Crystal record: Mn2Se3 (R-3c)

This crystal was modelled from Mn2O3 (C2/c) by replacing O by Se.

Method
Structure relaxed by PBEsol in the program VASP. Relaxed separately: r2SCAN (VASP).

Computing times, on virtual CPUs of a shared Intel Xeon server
Method | k-points | One run
PBEsol (VASP) | 6×6×6 | not given
r2SCAN (VASP) | 6×6×6 | not given
HSE06 (VASP) | 3×3×3 | not given
PBEsol+DMFT (w2dynamics) | 8×8×8 | 12 min on 8 CPUs
One run is the wall time to compute the 10-atom cell from scratch, at fixed geometry with those k-points, plus any analysis of its bands, orbitals and charges, which differs between methods. DMFT's k-points and times are for primitive cells, which can have fewer atoms, and one run covers its bands and all the iterations of its loop.

The formation energy's elemental references include antiferromagnetic fcc Mn. The density of states is a broadened average over interpolated bands, and can be 20% or more from the value at the Fermi level itself. Bulk Mn2Se3 was computed with one antiparallel order, which can lower its symmetry. At its relaxed geometry under PBEsol, the parallel order ends about 90 meV per magnetic atom higher, and no other order was tried.

Structure
{"space_group": "R-3c (No. 167, hexagonal axes)", "abc_angstrom": [6.106, 6.106, 16.362], "angles": [90, 90, 120], "sites": [["Se", "18e", 0, 0.6748, 0.25], ["Mn", "12c", 0, 0, 0.1632]]}

Properties
Property | Method and value
Formation energy (eV/atom) | PBEsol gives −0.423
Volume per atom (Å³) | PBEsol gives 17.61, r2SCAN gives 20.52
Density of states at E_F (states/eV per atom) | PBEsol gives 0.63, r2SCAN gives 0.65

It has no band gap in PBEsol, and the states at the Fermi level are mainly Mn d. Dynamical mean-field theory (PBEsol+DMFT in w2dynamics; U = 6.8 eV and J = 0.76 eV on Mn d; a static U of 3 eV on Se p) describes the paramagnet at 600 K. Such results depend on U and J, and some true Mott insulators stay metals. The paramagnet is a bad metal, in which d electrons of Mn scatter too strongly to form quasiparticles, so it has no mass enhancement. It has unscreened d moments of up to 3.8 μB.